Hexagonal YPd2Si from first principles

The starting structure is a calculated one from the Alexandria database (agm002317891).

Method
Our DFT code relaxed the cell in r2SCAN, with our DFT code's soft PAW datasets, plane waves to 500 eV, Gaussian smearing of 0.1 eV. That geometry also served for the hybrid HSE06 (our DFT code). A copy was also relaxed with PBEsol (our DFT code) and the machine-learned potential PET-MAD-S 1.6.

Computing times, on virtual CPUs of a shared AMD EPYC server
Method | k-points | One run
r2SCAN (our DFT code) | 10×10×4 | 41 s on 1 CPU
r2SCAN (VASP) | 10×10×4 | not given
PBEsol (our DFT code) | 10×10×4 | 32 s on 1 CPU
r2SCAN+D3(BJ)-ATM (our DFT code) | 10×10×4 | 27 s on 1 CPU
HSE06 (our DFT code) | 10×10×4 | 50 s on 8 CPUs
PET-MAD-S 1.6 | n/a | under 1 s on 1 CPU
One run is the wall time to compute the 8-atom cell from scratch, at fixed geometry with those k-points, plus any analysis of its bands, orbitals and charges, which differs between methods.

HSE06 tends to make a metal's bands too wide and its moments too large, so a GGA is often nearer to measurement. The density of states is a broadened average over interpolated bands, and can be 20% or more from the value at the Fermi level itself.

Structure
The crystal is hexagonal (P63/mmc). Its primitive cell in extended XYZ format, in Å:
8
Lattice="4.2652 0 0 -2.1326 3.6938 0 0 0 9.1394" pbc="T T T"
Si 0 0 0
Si 0 0 4.57
Y 0 2.463 2.285
Y 2.133 1.231 6.855
Pd 0 2.463 5.256
Pd 2.133 1.231 3.884
Pd 2.133 1.231 0.686
Pd 0 2.463 8.453

Properties
Property | r2SCAN | HSE06 | PBEsol | PET-MAD-S 1.6
Formation energy (eV/atom) | −0.917 | n/a | −0.926 | −0.952
Volume per atom (Å³) | 18.00 | n/a | 17.57 | 17.97
Bulk modulus (GPa) | n/a | n/a | 132 | 131
Density of states at E_F (states/eV per atom) | 0.43 | 0.36 | 0.46 | n/a
Shear modulus (GPa) | n/a | n/a | 52 | 53
Debye temperature from elasticity (K) | n/a | n/a | 332 | 337
Highest phonon at Γ (cm⁻¹) | n/a | n/a | 288 | 294

It has no band gap in r2SCAN. It has none in HSE06 either.

Stability
At 0 K, PBEsol finds no imaginary vibration at the zone centre.